Relaxed structures: In3Ga4P4As3

In In3Ga4P4As3, every Ga atom was replaced by B or Al. Each began in the structure of In3Ga4P4As3, and the atoms and the lattice relaxed within its symmetry.

In3B4P4As3 (R3m), unstable to distortion according to a learned potential, relaxed in PBEsol:
{"group": "R3m", "cell": {"a": 3.309, "c": 75.759}, "sites": [["As", "3a", 0, 0, 0.0416], ["As", "3a", 0, 0, 0.1723], ["As", "3a", 0, 0, 0.8748], ["B", "3a", 0, 0, 0.014], ["B", "3a", 0, 0, 0.4183], ["B", "3a", 0, 0, 0.7176], ["B", "3a", 0, 0, 0.8479], ["In", "3a", 0, 0, 0.1354], ["In", "3a", 0, 0, 0.3054], ["In", "3a", 0, 0, 0.5791], ["P", "3a", 0, 0, 0.3394], ["P", "3a", 0, 0, 0.4442], ["P", "3a", 0, 0, 0.6165], ["P", "3a", 0, 0, 0.7434]]}

In3Al4P4As3 (R3m), relaxed in r2SCAN:
{"group": "R3m", "cell": {"a": 4.059, "c": 69.817}, "sites": [["Al", "3a", 0, 0, 0.1443], ["Al", "3a", 0, 0, 0.2845], ["Al", "3a", 0, 0, 0.5736], ["Al", "3a", 0, 0, 0.9979], ["As", "3a", 0, 0, 0.1093], ["As", "3a", 0, 0, 0.8222], ["As", "3a", 0, 0, 0.9627], ["In", "3a", 0, 0, 0.4277], ["In", "3a", 0, 0, 0.7114], ["In", "3a", 0, 0, 0.86], ["P", "3a", 0, 0, 0.2505], ["P", "3a", 0, 0, 0.3913], ["P", "3a", 0, 0, 0.5399], ["P", "3a", 0, 0, 0.6747]]}

In3Al4P4As3 (R3m), relaxed in PBEsol:
{"group": "R3m", "cell": {"a": 4.05, "c": 69.581}, "sites": [["Al", "3a", 0, 0, 0.1443], ["Al", "3a", 0, 0, 0.2845], ["Al", "3a", 0, 0, 0.5737], ["Al", "3a", 0, 0, 0.9981], ["As", "3a", 0, 0, 0.1092], ["As", "3a", 0, 0, 0.8222], ["As", "3a", 0, 0, 0.9627], ["In", "3a", 0, 0, 0.4276], ["In", "3a", 0, 0, 0.7114], ["In", "3a", 0, 0, 0.86], ["P", "3a", 0, 0, 0.2504], ["P", "3a", 0, 0, 0.3913], ["P", "3a", 0, 0, 0.5398], ["P", "3a", 0, 0, 0.6747]]}

In3Al4P4As3 (R3m), held on the lattice of In3Ga4P4As3, relaxed in r2SCAN:
{"group": "R3m", "cell": {"a": 4.054, "c": 69.841}, "sites": [["Al", "3a", 0, 0, 0.1442], ["Al", "3a", 0, 0, 0.2845], ["Al", "3a", 0, 0, 0.5736], ["Al", "3a", 0, 0, 0.9979], ["As", "3a", 0, 0, 0.1093], ["As", "3a", 0, 0, 0.8222], ["As", "3a", 0, 0, 0.9627], ["In", "3a", 0, 0, 0.4277], ["In", "3a", 0, 0, 0.7114], ["In", "3a", 0, 0, 0.86], ["P", "3a", 0, 0, 0.2505], ["P", "3a", 0, 0, 0.3914], ["P", "3a", 0, 0, 0.5399], ["P", "3a", 0, 0, 0.6747]]}

In3Al4P4As3 (R3m), held on the lattice of In3Ga4P4As3, relaxed in PBEsol:
{"group": "R3m", "cell": {"a": 4.042, "c": 69.61}, "sites": [["Al", "3a", 0, 0, 0.1443], ["Al", "3a", 0, 0, 0.2845], ["Al", "3a", 0, 0, 0.5737], ["Al", "3a", 0, 0, 0.9981], ["As", "3a", 0, 0, 0.1092], ["As", "3a", 0, 0, 0.8223], ["As", "3a", 0, 0, 0.9628], ["In", "3a", 0, 0, 0.4276], ["In", "3a", 0, 0, 0.7114], ["In", "3a", 0, 0, 0.86], ["P", "3a", 0, 0, 0.2504], ["P", "3a", 0, 0, 0.3913], ["P", "3a", 0, 0, 0.5398], ["P", "3a", 0, 0, 0.6747]]}
